Crystal record: V3Cu2 (I4/mmm)

The starting structure is a calculated one from the Open Quantum Materials Database.

r2SCAN: meta-GGA DFT (our DFT code), gave the structure
PBEsol: plane-wave DFT (our DFT code), relaxed for itself

Computing times, on virtual CPUs of a shared AMD EPYC server
Method | k-points | One run
r2SCAN (our DFT code) | 12×12×12 | 63 s on 1 CPU
PBEsol (our DFT code) | 12×12×12 | 37 s on 1 CPU
LAK (VASP) | 12×12×12 | not given
HSE06 (our DFT code) | 10×10×10 | 43 s on 8 CPUs
HSEsol (our DFT code) | 10×10×10 | 33 s on 8 CPUs
One run is the wall time to compute the 5-atom cell from scratch, at fixed geometry with those k-points, plus any analysis of its bands, orbitals and charges, which differs between methods.

The plasma energy is the unscreened one, from the bands' slopes on the Fermi surface, which was sampled on a fine grid of its own, and not on the k-mesh. It is not the plasmon's energy, which is shifted by transitions between bands. Among metals that have been measured, Drude fits to optical data mostly come within 10% of such values for simple and noble metals. They are up to about 40% lower for transition metals and their compounds, and lower still for strongly correlated ones. The mean over directions is a root mean square. The resistivity is only the part that phonons cause in a perfect, ordered crystal, by the Boltzmann equation with harmonic phonons and no thermal expansion. In tests, half of 74 compounds measured 1.1 to 2 times r2SCAN's value, or 1.2 to 2.1 times PBEsol's, in part from their defects. A quarter measured more, carbides often several times as much, and a few about a third less than was computed. The mean over directions is the inverse of the mean conductivity, and is near a polycrystal's value.

{"space_group": "I4/mmm (No. 139)", "abc_angstrom": [3.012, 3.012, 13.826], "angles": [90, 90, 90], "sites": [["V", "2a", 0, 0, 0], ["V", "4e", 0, 0, 0.3999], ["Cu", "4e", 0, 0, 0.204]]}

Property | Method and value
Formation energy (eV/atom) | r2SCAN gives 0.012, PBEsol gives 0.014
Volume per atom (Å³) | r2SCAN gives 12.54, PBEsol gives 12.33
Resistivity from phonons at 300 K (mean over directions), in μΩ cm | r2SCAN gives 36.9, PBEsol gives 30.3
Drude plasma energy (mean over directions), in eV | r2SCAN gives 3.92, PBEsol gives 4.07

It has no band gap in r2SCAN, and the states at the Fermi level are mainly V d. It has none in HSE06 or HSEsol either.

At 0 K, r2SCAN finds no imaginary vibration in a supercell of 320 atoms.